Relaxed structures: Au2Cu

Films of Au2Cu with (10-10) faces were cut to different thicknesses. Each has the bulk's composition, and bare surfaces. The in-plane lattice was held at the bulk's, and all atoms relaxed.

Au2Cu (P-62m), relaxed in r2SCAN:
{"group": "P-62m", "cell": {"a": 7.488, "c": 2.897}, "sites": [["Au", "3f", 0, 0.6283, 0], ["Au", "3g", 0, 0.2948, 0.5], ["Cu", "1a", 0, 0, 0], ["Cu", "2d", "1/3", "2/3", 0.5]]}

Au2Cu (P-62m), relaxed in PBEsol:
{"group": "P-62m", "cell": {"a": 7.451, "c": 2.851}, "sites": [["Au", "3f", 0, 0.6297, 0], ["Au", "3g", 0, 0.2961, 0.5], ["Cu", "1a", 0, 0, 0], ["Cu", "2d", "1/3", "2/3", 0.5]]}

Au2Cu (P-62m), relaxed in r2SCAN+D3(BJ):
{"group": "P-62m", "cell": {"a": 7.444, "c": 2.874}, "sites": [["Au", "3f", 0, 0.6284, 0], ["Au", "3g", 0, 0.2949, 0.5], ["Cu", "1a", 0, 0, 0], ["Cu", "2d", "1/3", "2/3", 0.5]]}

The (10-10) surface of Au2Cu (P-62m), 6.5 Å film, relaxed in r2SCAN:
9
Lattice="7.488 0 0 0 2.8966 0 0 0 17.7989" pbc="T T F"
Au 2.303 0 6.52
Cu 0.021 1.448 6.852
Au 4.832 1.448 6.891
Cu 3.818 0 8.899
Au 6.48 0 8.899
Au 1.598 1.448 8.899
Cu 0.021 1.448 10.947
Au 4.832 1.448 10.908
Au 2.303 0 11.279

The (10-10) surface of Au2Cu (P-62m), 6.5 Å film, relaxed in PBEsol:
9
Lattice="7.4506 0 0 0 2.8509 0 0 0 17.7989" pbc="T T F"
Au 2.314 0 6.548
Cu 0.02 1.425 6.836
Au 4.815 1.425 6.901
Cu 3.784 0 8.899
Au 6.439 0 8.899
Au 1.558 1.425 8.899
Au 4.815 1.425 10.898
Cu 0.02 1.425 10.962
Au 2.314 0 11.251

The (10-10) surface of Au2Cu (P-62m), 6.5 Å film, relaxed in r2SCAN+D3(BJ):
9
Lattice="7.4433 0 0 0 2.8746 0 0 0 17.7989" pbc="T T F"
Au 2.288 0 6.51
Cu 0.018 1.437 6.841
Au 4.805 1.437 6.88
Cu 3.799 0 8.899
Au 6.443 0 8.899
Au 1.586 1.437 8.899
Au 4.805 1.437 10.919
Cu 0.018 1.437 10.958
Au 2.288 0 11.289

The (10-10) surface of Au2Cu (P-62m), 13.0 Å film, relaxed in r2SCAN:
18
Lattice="7.488 0 0 0 2.8966 0 0 0 24.29" pbc="T T F"
Au 2.303 0 6.553
Cu 0.053 1.448 6.848
Au 4.848 1.448 6.851
Cu 3.791 0 8.844
Au 6.498 0 8.857
Au 1.562 1.448 8.985
Au 4.832 1.448 10.798
Cu 7.456 1.448 11.058
Au 2.353 0 11.332
Au 6.097 0 12.958
Cu 3.712 1.448 13.232
Au 1.088 1.448 13.492
Au 5.306 1.448 15.305
Cu 0.047 0 15.446
Au 2.754 0 15.433
Au 1.104 1.448 17.438
Cu 3.797 1.448 17.442
Au 6.047 0 17.737

The (10-10) surface of Au2Cu (P-62m), 13.0 Å film, relaxed in PBEsol:
18
Lattice="7.4506 0 0 0 2.8509 0 0 0 24.29" pbc="T T F"
Au 2.308 0 6.594
Cu 0.045 1.425 6.855
Au 4.818 1.425 6.894
Cu 3.763 0 8.883
Au 6.455 0 8.872
Au 1.535 1.425 8.989
Au 4.824 1.425 10.82
Cu 7.428 1.425 11.066
Au 2.353 0 11.32
Au 6.078 0 12.97
Cu 3.702 1.425 13.224
Au 1.099 1.425 13.47
Au 5.26 1.425 15.301
Cu 0.037 0 15.407
Au 2.729 0 15.418
Au 1.093 1.425 17.396
Cu 3.771 1.425 17.435
Au 6.033 0 17.696

The (10-10) surface of Au2Cu (P-62m), 13.0 Å film, relaxed in r2SCAN+D3(BJ):
18
Lattice="7.4433 0 0 0 2.8746 0 0 0 24.29" pbc="T T F"
Au 2.291 0 6.558
Cu 0.048 1.437 6.856
Au 4.825 1.437 6.855
Cu 3.772 0 8.851
Au 6.459 0 8.876
Au 1.553 1.437 8.992
Au 4.799 1.437 10.804
Cu 7.412 1.437 11.064
Au 2.335 0 11.336
Au 6.057 0 12.954
Cu 3.69 1.437 13.226
Au 1.077 1.437 13.486
Au 5.275 1.437 15.298
Cu 0.05 0 15.439
Au 2.738 0 15.414
Au 1.103 1.437 17.435
Cu 3.77 1.437 17.434
Au 6.013 0 17.732

The (10-10) surface of Au2Cu (P-62m), 19.5 Å film, relaxed in r2SCAN:
27
Lattice="7.488 0 0 0 2.8966 0 0 0 30.7811" pbc="T T F"
Au 2.312 0 6.563
Cu 0.061 1.448 6.853
Au 4.861 1.448 6.864
Cu 3.796 0 8.849
Au 6.504 0 8.86
Au 1.567 1.448 8.991
Au 4.842 1.448 10.803
Cu 7.457 1.448 11.064
Au 2.363 0 11.341
Au 6.081 0 12.984
Cu 3.736 1.448 13.232
Au 1.085 1.448 13.471
Au 2.764 0 15.391
Cu 7.476 0 15.391
Au 5.262 1.448 15.391
Au 1.085 1.448 17.31
Cu 3.736 1.448 17.549
Au 6.081 0 17.797
Au 2.363 0 19.44
Cu 7.457 1.448 19.717
Au 4.842 1.448 19.978
Au 1.567 1.448 21.79
Cu 3.796 0 21.932
Au 6.504 0 21.921
Cu 0.061 1.448 23.928
Au 4.861 1.448 23.917
Au 2.312 0 24.218

The (10-10) surface of Au2Cu (P-62m), 19.5 Å film, relaxed in PBEsol:
27
Lattice="7.4506 0 0 0 2.8509 0 0 0 30.7811" pbc="T T F"
Au 2.313 0 6.621
Cu 0.05 1.425 6.88
Au 4.829 1.425 6.922
Cu 3.767 0 8.904
Au 6.46 0 8.896
Au 1.54 1.425 9.013
Au 4.827 1.425 10.843
Cu 7.425 1.425 11.09
Au 2.356 0 11.349
Au 6.062 0 13.008
Cu 3.721 1.425 13.244
Au 1.091 1.425 13.476
Au 2.746 0 15.391
Cu 7.444 0 15.391
Au 5.234 1.425 15.391
Au 1.091 1.425 17.305
Cu 3.721 1.425 17.537
Au 6.062 0 17.773
Au 2.356 0 19.433
Cu 7.425 1.425 19.691
Au 4.827 1.425 19.938
Au 1.54 1.425 21.768
Cu 3.767 0 21.877
Au 6.46 0 21.885
Cu 0.05 1.425 23.901
Au 4.829 1.425 23.859
Au 2.313 0 24.161

The (10-10) surface of Au2Cu (P-62m), 19.5 Å film, relaxed in r2SCAN+D3(BJ):
27
Lattice="7.4433 0 0 0 2.8746 0 0 0 30.7811" pbc="T T F"
Au 2.302 0 6.588
Cu 0.057 1.437 6.882
Au 4.84 1.437 6.887
Cu 3.779 0 8.875
Au 6.468 0 8.9
Au 1.56 1.437 9.017
Au 4.809 1.437 10.828
Cu 7.413 1.437 11.088
Au 2.346 0 11.361
Au 6.041 0 12.997
Cu 3.711 1.437 13.245
Au 1.076 1.437 13.483
Au 2.744 0 15.391
Cu 7.429 0 15.391
Au 5.229 1.437 15.391
Au 1.076 1.437 17.299
Cu 3.711 1.437 17.536
Au 6.041 0 17.784
Au 2.346 0 19.42
Cu 7.413 1.437 19.693
Au 4.809 1.437 19.953
Au 1.56 1.437 21.764
Cu 3.779 0 21.906
Au 6.468 0 21.881
Cu 0.057 1.437 23.899
Au 4.84 1.437 23.894
Au 2.302 0 24.193
